Crystal record: BaCaRu2O6 (P4/mmm)

This crystal was built from SrCaTi2O6 (P4/mmm; itself made from SrTiO3 by substitution) by replacing Ti by Zr, then replacing Sr by Ba, then replacing Zr by Ru.

Method
The geometry is from PBE (VASP, 520 eV cutoff) under symmetry constraints. Values from the machine-learned potential SevenNet-l3i5 follow a separate relaxation.

Computing times, on virtual CPUs of a shared server
Method | k-points | One run
PBE (VASP) | 8×8×4 | 3 min on 6 CPUs
SevenNet-l3i5 | n/a | 1.3 s on 1 CPU
One run is the wall time to compute the 10-atom cell from scratch, at fixed geometry with those k-points, plus any analysis of its bands, orbitals and charges, which differs between methods.

A machine-learned potential finds that this structure, once disturbed, distorts and gains at least 43 meV per atom. PBE often misses the gap of magnetic compounds like this one. The density of states is a broadened average over interpolated bands, and can be 20% or more from the value at the Fermi level itself. The spins were started parallel, and another order may lie lower.

Properties
Property | PBE | SevenNet-l3i5
Formation energy (eV/atom) | −1.725 | −1.683
Spin moment per atom (μB) | 0.38 | n/a
Volume per atom (Å³) | 12.63 | 12.72
Bulk modulus (GPa) | n/a | 156
Density of states at E_F (states/eV per atom) | 0.46 | n/a

It has no band gap in PBE, and the states at the Fermi level are mainly Ru d and O p.

Stability
At 0 K, SevenNet-l3i5 finds it unstable, with imaginary vibration at the zone centre (down to 94i cm⁻¹).

Structure
data_BaCaRu2O6
_symmetry_space_group_name_H-M 'P4/mmm'
_symmetry_Int_Tables_number 123
_cell_length_a 3.987
_cell_length_b 3.987
_cell_length_c 7.948
_cell_angle_alpha 90
_cell_angle_beta 90
_cell_angle_gamma 90
loop_
_atom_site_label
_atom_site_fract_x
_atom_site_fract_y
_atom_site_fract_z
O1 0.5 0.5 0
O2 0 0.5 0.2672
O3 0.5 0.5 0.5
Ca1 0 0 0.5
Ru1 0.5 0.5 0.2554
Ba1 0 0 0